Computed properties of Cs3TaSe3Te (Cmc21)

Cs3TaSe3Te was derived from Rb3NbSe3Te (R3m) by rearranging the Se and Te atoms into a pattern of space group Cm, then replacing Nb by Ta, then replacing Rb by Cs.

How was it computed?
The geometry is from HSE06 (VASP, 450 eV cutoff) under symmetry constraints. Values from r2SCAN (VASP) and the machine-learned potential PET-OMat-S follow a separate relaxation.

Computing times, on virtual CPUs of a shared Intel Xeon server
Method | k-points | One run
HSE06 (VASP) | 2×2×2 | not given
r2SCAN (VASP) | 3×3×3 | not given
SCAN (GPAW) | 3×3×3 | 27 min on 4 CPUs
MN15-L (VASP) | 3×3×3 | not given
HSE12s (VASP) | 2×2×2 | not given
PET-OMat-S | n/a | under 1 s on 1 CPU
One run is the wall time to compute the 16-atom cell from scratch, at fixed geometry with those k-points, plus any analysis of its bands, orbitals and charges, which differs between methods. Semilocal runs correct the energies, forces and stresses of HSE06 (VASP) for a coarse k-mesh, and a single run's time leaves them out.

Spin-orbit coupling is left out of the properties listed below, though the crystal holds Te. The HSE06 k-mesh is coarse, which can put its gap about 0.05 eV off.

Where are the atoms?
The crystal is orthorhombic (Cmc21). Its primitive cell in POSCAR format:
Cs3TaSe3Te
1.0
6.2437 -2.8457 5.6042
-6.455 -3.7268 5.2992
-0.6574 -6.83 -5.6042
Se Te Cs Ta
6 2 6 2
Direct
0.1505 0.4472 0.5067
0.644 0.9472 0.0132
0.4933 0.4472 0.8495
0.9868 0.9472 0.356
0.4579 0.1384 0.5421
0.6793 0.6384 0.3207
0.9881 0.6493 0.0119
0.1491 0.1493 0.8509
0.8064 0.3941 0.656
0.3309 0.8941 0.2067
0.344 0.3941 0.1936
0.7933 0.8941 0.6691
0.2934 0.7849 0.7066
0.8439 0.2849 0.1561
0.3169 0.2937 0.6831
0.8204 0.7937 0.1796

What is known of its stability?
At 0 K, PET-OMat-S finds no imaginary vibration in a supercell of 64 atoms.

What does the calculation predict?
Method | Band gap (eV) | Formation energy (eV/atom) | Volume per atom (Å³) | Bulk modulus (GPa)
HSE06 | 2.88 | −1.210 | 43.91 | n/a
r2SCAN | 2.39 | −1.290 | 43.32 | n/a
PET-OMat-S | n/a | −1.098 | 44.85 | 11

In HSE06 the gap is direct; the valence edge is mainly Te p and Se p; the conduction edge is mainly Ta d.